Relaxed structures: CdZnSSe

One point defect at a time was put into CdZnSSe: Se vacancy (site 2 of 4); Cd vacancy (site 1 of 4); Zn interstitial. The perfect cell has 32 atoms. Its lattice was held, and the atoms relaxed.

A neutral Se vacancy (site 2 of 4) in CdZnSSe (Pm), 32-atom cell, relaxed in r2SCAN:
31
Lattice="-7.0282 4.0588 0.0004 7.0282 4.0588 -0.0004 0.0008 4.0588 -13.4538" pbc="T T T"
Se 1.217 8.118 -12.659
Se -2.289 6.079 -12.494
Se -2.289 10.156 -12.494
Se -5.912 8.118 -12.427
Cd 1.093 8.118 -10.012
Cd 0.947 4.059 -9.76
Cd -2.388 6.084 -9.844
Cd 4.641 6.093 -9.845
S 3.426 8.118 -8.963
S -3.647 8.118 -8.937
S -0.08 6.199 -8.797
S -0.08 10.037 -8.797
Zn 2.797 4.059 -6.741
Zn -3.482 4.059 -6.639
Zn -0.011 6.449 -6.413
Zn -0.011 9.786 -6.413
Se -1.111 4.059 -5.912
S -4.706 6.03 -5.873
S 2.322 6.146 -5.873
Zn -0.707 8.118 -4.196
Zn -1.024 4.059 -3.474
Zn 2.395 6.036 -3.492
Zn -4.633 6.141 -3.492
S 0.103 2.007 -2.854
Se 3.776 4.059 -2.946
S 0.103 6.11 -2.854
Se -3.447 4.059 -2.716
Cd 0.02 1.991 -0.301
Cd 3.618 4.059 -0.291
Cd 0.02 6.127 -0.301
Cd -3.541 4.059 -0.071

A neutral Se vacancy (site 2 of 4) in CdZnSSe (Pm), 32-atom cell, relaxed in PBEsol:
31
Lattice="-6.9769 4.0292 0.0001 6.9769 4.0292 -0.0001 0.0002 4.0292 -13.3452" pbc="T T T"
Se 1.215 8.058 -12.562
Se -2.269 6.038 -12.396
Se -2.269 10.079 -12.396
Se -5.88 8.058 -12.321
Cd 1.081 8.058 -9.934
Cd -2.366 6.036 -9.766
Cd 4.611 6.052 -9.766
Cd 0.939 4.029 -9.669
S -3.617 8.058 -8.881
S 3.398 8.058 -8.9
S -0.08 6.156 -8.724
S -0.08 9.961 -8.724
Zn 2.775 4.029 -6.694
Zn -3.459 4.029 -6.587
Zn -0.019 6.418 -6.35
Zn -0.019 9.698 -6.35
Se -1.096 4.029 -5.876
S -4.675 5.98 -5.826
S 2.301 6.107 -5.826
Zn -0.716 8.058 -4.142
Zn 2.379 5.994 -3.463
Zn -4.598 6.094 -3.463
Zn -1.016 4.029 -3.445
Se 3.764 4.029 -2.927
S 0.1 1.99 -2.832
S 0.1 6.068 -2.832
Se -3.42 4.029 -2.691
Cd 0.023 1.978 -0.301
Cd 3.603 4.029 -0.289
Cd 0.023 6.08 -0.301
Cd -3.526 4.029 -0.065

A neutral Cd vacancy (site 1 of 4) in CdZnSSe (Pm), 32-atom cell, relaxed in r2SCAN:
31
Lattice="-7.0282 4.0588 0.0004 7.0282 4.0588 -0.0004 0.0008 4.0588 -13.4538" pbc="T T T"
Se -2.338 6.088 -12.481
Se -5.857 8.098 -12.531
Se 1.171 8.137 -12.531
Se -2.297 10.147 -12.284
Cd 1.2 3.998 -9.826
Cd 1.2 8.179 -9.826
Cd -2.416 6.088 -9.749
S -0.123 10.147 -9.053
S 0.014 6.088 -9.012
S 3.553 8.007 -9.006
S -3.476 8.229 -9.006
Zn -6.96 6.088 -6.777
Zn 3.436 4.065 -6.72
Zn 0.076 6.088 -6.689
Zn 3.436 8.111 -6.72
Se -1.165 4.055 -5.937
S -4.704 6.088 -5.949
S 2.332 6.088 -5.916
Se -1.165 8.122 -5.937
Zn -4.756 6.088 -3.601
Zn 2.275 6.088 -3.568
Zn -1.102 4.056 -3.505
Zn -1.102 8.12 -3.505
S 0.01 2.029 -2.769
Se -3.519 4.064 -2.769
Se 3.509 4.053 -2.769
S 0.004 6.088 -2.776
Cd 0.004 2.029 -0.22
Cd -0.101 6.088 -0.239
Cd 3.579 3.962 -0.137
Cd -3.449 4.156 -0.137

A neutral Cd vacancy (site 1 of 4) in CdZnSSe (Pm), 32-atom cell, relaxed in PBEsol:
31
Lattice="-6.9769 4.0292 0.0001 6.9769 4.0292 -0.0001 0.0002 4.0292 -13.3452" pbc="T T T"
Se -2.324 6.044 -12.376
Se -5.814 8.035 -12.422
Se 1.163 8.082 -12.422
Se -2.277 10.073 -12.152
Cd 1.196 3.959 -9.734
Cd -2.41 6.044 -9.664
Cd 1.196 8.129 -9.734
S 0.012 6.044 -8.953
S 3.54 7.927 -8.953
S -3.437 8.19 -8.953
S -0.153 10.073 -9.003
Zn 3.408 4.035 -6.676
Zn -6.909 6.044 -6.737
Zn 3.408 8.053 -6.676
Zn 0.077 6.044 -6.641
Se -1.158 4.024 -5.895
S -4.67 6.044 -5.913
S 2.316 6.044 -5.871
Se -1.158 8.064 -5.895
Zn -4.724 6.044 -3.574
Zn -1.092 4.026 -3.471
Zn 2.257 6.044 -3.533
Zn -1.092 8.062 -3.471
S 0.01 2.015 -2.74
Se -3.492 4.037 -2.742
Se 3.484 4.022 -2.742
S 0.003 6.044 -2.748
Cd 0.007 2.015 -0.212
Cd -0.107 6.044 -0.234
Cd 3.558 3.924 -0.131
Cd -3.419 4.135 -0.131

A neutral Zn interstitial in CdZnSSe (Pm), 32-atom cell, relaxed in r2SCAN:
33
Lattice="-7.0282 4.0588 0.0004 7.0282 4.0588 -0.0004 0.0008 4.0588 -13.4538" pbc="T T T"
Se -2.18 6.088 -12.587
Se 1.125 8.029 -12.627
Se -5.903 8.207 -12.627
Se -2.312 10.147 -12.426
Zn 2.375 10.147 -11.445
Cd 1.176 4.017 -9.87
Cd 1.176 8.16 -9.87
Cd -2.449 6.088 -9.781
Cd 4.678 6.088 -9.772
S -0.018 6.088 -9.045
S -0.031 10.147 -8.875
S 3.486 8.063 -8.832
S -3.542 8.173 -8.831
Zn 0.07 6.088 -6.722
Zn 0.057 2.029 -6.577
Zn 3.44 4.085 -6.54
Zn 3.44 8.091 -6.54
Se -1.164 4.088 -5.919
S -4.681 6.088 -5.909
S 2.298 6.088 -5.856
Se -1.164 8.088 -5.919
Zn -4.71 6.088 -3.587
Zn -1.108 4.101 -3.507
Zn 2.263 6.088 -3.522
Zn -1.108 8.076 -3.507
S 0.013 2.029 -2.997
Se -3.508 4.061 -2.768
Se 3.52 4.056 -2.768
S 0.002 6.088 -2.748
Cd 0.024 2.029 -0.544
Cd 3.561 4.036 -0.15
Cd -0.025 6.088 -0.219
Cd -3.468 4.082 -0.15

A neutral Zn interstitial in CdZnSSe (Pm), 32-atom cell, relaxed in PBEsol:
33
Lattice="-6.9769 4.0292 0.0001 6.9769 4.0292 -0.0001 0.0002 4.0292 -13.3452" pbc="T T T"
Se -2.156 6.044 -12.454
Se 1.099 7.951 -12.509
Se -5.878 8.165 -12.509
Se -2.295 10.073 -12.334
Zn 2.35 10.073 -11.372
Cd 1.16 3.994 -9.794
Cd 1.16 8.093 -9.794
Cd -2.401 6.044 -9.701
Cd 4.646 6.044 -9.707
S -0.005 6.044 -8.963
S 3.461 8.015 -8.789
S -3.516 8.102 -8.789
S -0.025 10.073 -8.817
Zn 0.076 6.044 -6.653
Zn 0.061 2.015 -6.523
Zn 3.412 4.051 -6.5
Zn 3.412 8.036 -6.5
Se -1.159 4.058 -5.876
S -4.643 6.044 -5.865
Se -1.159 8.029 -5.876
S 2.291 6.044 -5.816
Zn -1.103 4.077 -3.468
Zn -4.669 6.044 -3.548
Zn 2.249 6.044 -3.489
Zn -1.103 8.01 -3.468
S 0.01 2.015 -2.997
Se -3.483 4.029 -2.73
Se 3.494 4.029 -2.731
S 0.006 6.044 -2.715
Cd 0.008 2.015 -0.567
Cd -0.01 6.044 -0.205
Cd -3.456 4.042 -0.128
Cd 3.521 4.017 -0.128
